Relaxed structures: GeSi3C4

Hydrostatic pressure was applied to GeSi3C4. The atoms and the lattice relaxed at each pressure.

GeSi3C4 (R3m), at 5 GPa, relaxed in PBEsol (VASP):
{"group": "R3m", "cell": {"a": 2.907, "c": 34.782}, "sites": [["C", "3a", 0, 0, 0.2519], ["C", "3a", 0, 0, 0.512], ["C", "3a", 0, 0, 0.6782], ["C", "3a", 0, 0, 0.9322], ["Ge", "3a", 0, 0, 0.989], ["Si", "3a", 0, 0, 0.1974], ["Si", "3a", 0, 0, 0.4577], ["Si", "3a", 0, 0, 0.7315]]}

GeSi3C4 (R3m), at 10 GPa, relaxed in PBEsol (VASP):
{"group": "R3m", "cell": {"a": 2.881, "c": 34.513}, "sites": [["C", "3a", 0, 0, 0.0679], ["C", "3a", 0, 0, 0.3215], ["C", "3a", 0, 0, 0.4883], ["C", "3a", 0, 0, 0.7481], ["Ge", "3a", 0, 0, 0.011], ["Si", "3a", 0, 0, 0.2681], ["Si", "3a", 0, 0, 0.5426], ["Si", "3a", 0, 0, 0.8027]]}

GeSi3C4 (R3m), at 15 GPa, relaxed in PBEsol (VASP):
{"group": "R3m", "cell": {"a": 2.858, "c": 34.27}, "sites": [["C", "3a", 0, 0, 0.0679], ["C", "3a", 0, 0, 0.3211], ["C", "3a", 0, 0, 0.4885], ["C", "3a", 0, 0, 0.7481], ["Ge", "3a", 0, 0, 0.011], ["Si", "3a", 0, 0, 0.2677], ["Si", "3a", 0, 0, 0.5429], ["Si", "3a", 0, 0, 0.8028]]}

GeSi3C4 (R3m), at 20 GPa, relaxed in PBEsol (VASP):
{"group": "R3m", "cell": {"a": 2.836, "c": 34.058}, "sites": [["C", "3a", 0, 0, 0.068], ["C", "3a", 0, 0, 0.3208], ["C", "3a", 0, 0, 0.4888], ["C", "3a", 0, 0, 0.7481], ["Ge", "3a", 0, 0, 0.011], ["Si", "3a", 0, 0, 0.2673], ["Si", "3a", 0, 0, 0.5431], ["Si", "3a", 0, 0, 0.8029]]}
